Relaxed structures: CdZnSSe

In CdZnSSe, every Cd atom was replaced by Mg, Sn, Hg or Pb. Each began in the structure of CdZnSSe, and the atoms and the lattice relaxed within its symmetry.

CdZnSSe (R3m), relaxed in vdW-DF-cx (SIESTA):
{"group": "R3m", "cell": {"a": 4.093, "c": 20.034}, "sites": [["Cd", "3a", 0, 0, 0.5025], ["S", "3a", 0, 0, 0.8801], ["Se", "3a", 0, 0, 0.3704], ["Zn", "3a", 0, 0, 0.997]]}

MgZnSSe (R3m), relaxed in vdW-DF-cx (SIESTA):
{"group": "R3m", "cell": {"a": 4.046, "c": 19.761}, "sites": [["Mg", "3a", 0, 0, 0.4958], ["S", "3a", 0, 0, 0.123], ["Se", "3a", 0, 0, 0.6274], ["Zn", "3a", 0, 0, 0.0038]]}

SnZnSSe (R3m), unstable to distortion according to a learned potential, relaxed in vdW-DF-cx (SIESTA):
{"group": "R3m", "cell": {"a": 4.011, "c": 24.026}, "sites": [["S", "3a", 0, 0, 0.8929], ["Se", "3a", 0, 0, 0.3614], ["Sn", "3a", 0, 0, 0.5006], ["Zn", "3a", 0, 0, 0.9952]]}

HgZnSSe (R3m), relaxed in vdW-DF-cx (SIESTA):
{"group": "R3m", "cell": {"a": 4.109, "c": 20.164}, "sites": [["Hg", "3a", 0, 0, 0.5017], ["S", "3a", 0, 0, 0.8814], ["Se", "3a", 0, 0, 0.3699], ["Zn", "3a", 0, 0, 0.9971]]}

PbZnSSe (R3m), unstable to distortion according to a learned potential, relaxed in vdW-DF-cx (SIESTA):
{"group": "R3m", "cell": {"a": 4.105, "c": 23.528}, "sites": [["Pb", "3a", 0, 0, 0.5006], ["S", "3a", 0, 0, 0.1069], ["Se", "3a", 0, 0, 0.6383], ["Zn", "3a", 0, 0, 0.0041]]}

PbZnSSe (R3m), held on the lattice of CdZnSSe, relaxed in PBEsol (VASP):
{"group": "R3m", "cell": {"a": 4.052, "c": 19.893}, "sites": [["Pb", "3a", 0, 0, 0.5019], ["S", "3a", 0, 0, 0.1074], ["Se", "3a", 0, 0, 0.6465], ["Zn", "3a", 0, 0, 0.9941]]}

PbZnSSe (R3m), held on the lattice of CdZnSSe, relaxed in vdW-DF-cx (SIESTA):
{"group": "R3m", "cell": {"a": 4.092, "c": 20.037}, "sites": [["Pb", "3a", 0, 0, 0.5021], ["S", "3a", 0, 0, 0.1078], ["Se", "3a", 0, 0, 0.646], ["Zn", "3a", 0, 0, 0.9941]]}
